Relaxed structures: CaCdSn

In CaCdSn, every Sn atom was replaced by Al, Ge or Pb. Each began in the structure of CaCdSn, and the atoms and the lattice relaxed within its symmetry.

CaCdSn (P-62m), relaxed in PBEsol (Quantum ESPRESSO):
{"group": "P-62m", "cell": {"a": 7.556, "c": 4.623}, "sites": [["Ca", "3g", 0, 0.5736, 0.5], ["Cd", "3f", 0, 0.2508, 0], ["Sn", "1b", 0, 0, 0.5], ["Sn", "2c", "1/3", "2/3", 0]]}

CaCdGe (P-62m), relaxed in PBEsol (Quantum ESPRESSO):
{"group": "P-62m", "cell": {"a": 7.215, "c": 4.419}, "sites": [["Ca", "3g", 0, 0.5798, 0.5], ["Cd", "3f", 0, 0.2529, 0], ["Ge", "1b", 0, 0, 0.5], ["Ge", "2c", "1/3", "2/3", 0]]}

CaCdPb (P-62m), relaxed in PBEsol (Quantum ESPRESSO):
{"group": "P-62m", "cell": {"a": 7.676, "c": 4.712}, "sites": [["Ca", "3g", 0, 0.5715, 0.5], ["Cd", "3f", 0, 0.2482, 0], ["Pb", "1b", 0, 0, 0.5], ["Pb", "2c", "1/3", "2/3", 0]]}

CaCdGe (P-62m), held on the lattice of CaCdSn, relaxed in PBEsol (Quantum ESPRESSO):
{"group": "P-62m", "cell": {"a": 7.557, "c": 4.623}, "sites": [["Ca", "3g", 0, 0.5829, 0.5], ["Cd", "3f", 0, 0.2556, 0], ["Ge", "1b", 0, 0, 0.5], ["Ge", "2c", "1/3", "2/3", 0]]}
